Relaxed structures: AgInO2

The amount of Mg in AgInO2 was varied, by putting it in place of one In atom in cells of 28 and 16 atoms. In each cell the atoms and the lattice relaxed.

Mg substituting for In in AgInO2 (R-3m), 14.3% Mg, spin-polarized, relaxed in PBEsol (GPAW):
{"group": "R-3", "cell": {"a": 8.596, "c": 18.688}, "sites": [["Ag", "3b", 0, 0, 0.5], ["Ag", "18f", 0.0485, 0.2359, 0.1655], ["In", "18f", 0.0513, 0.2425, 0.6668], ["Mg", "3a", 0, 0, 0], ["O", "6c", 0, 0, 0.3905], ["O", "18f", 0.0463, 0.2319, 0.057], ["O", "18f", 0.0504, 0.2386, 0.2749]]}

Mg substituting for In in AgInO2 (R-3m), 14.3% Mg, spin-polarized, relaxed in PBE (VASP) (doubtful):
{"group": "R-3", "cell": {"a": 8.755, "c": 18.928}, "sites": [["Ag", "3b", 0, 0, 0.5], ["Ag", "18f", 0.0485, 0.2361, 0.1653], ["In", "18f", 0.0514, 0.2426, 0.6669], ["Mg", "3a", 0, 0, 0], ["O", "6c", 0, 0, 0.3901], ["O", "18f", 0.0462, 0.2315, 0.0565], ["O", "18f", 0.0503, 0.2387, 0.2752]]}

Mg substituting for In in AgInO2 (R-3m), 25% Mg, relaxed in PBEsol (GPAW):
{"group": "R-3m", "cell": {"a": 6.454, "c": 18.597}, "sites": [["Ag", "3a", 0, 0, 0], ["Ag", "9e", 0, 0.5, 0], ["In", "9d", 0, 0.5, 0.5], ["Mg", "3b", 0, 0, 0.5], ["O", "6c", 0, 0, 0.108], ["O", "18h", 0.0066, 0.5033, 0.1089]]}

Mg substituting for In in AgInO2 (R-3m), 25% Mg, relaxed in PBE (VASP):
{"group": "R-3m", "cell": {"a": 6.573, "c": 18.822}, "sites": [["Ag", "3b", 0, 0, 0.5], ["Ag", "9d", 0, 0.5, 0.5], ["In", "9e", 0, 0.5, 0], ["Mg", "3a", 0, 0, 0], ["O", "6c", 0, 0, 0.3916], ["O", "18h", 0.0073, 0.5036, 0.6094]]}

Mg substituting for In in AgInO2 (R-3m), 25% Mg, relaxed in r2SCAN (VASP):
{"group": "R-3m", "cell": {"a": 6.467, "c": 18.707}, "sites": [["Ag", "3b", 0, 0, 0.5], ["Ag", "9d", 0, 0.5, 0.5], ["In", "9e", 0, 0.5, 0], ["Mg", "3a", 0, 0, 0], ["O", "6c", 0, 0, 0.3918], ["O", "18h", 0.0073, 0.5037, 0.6091]]}
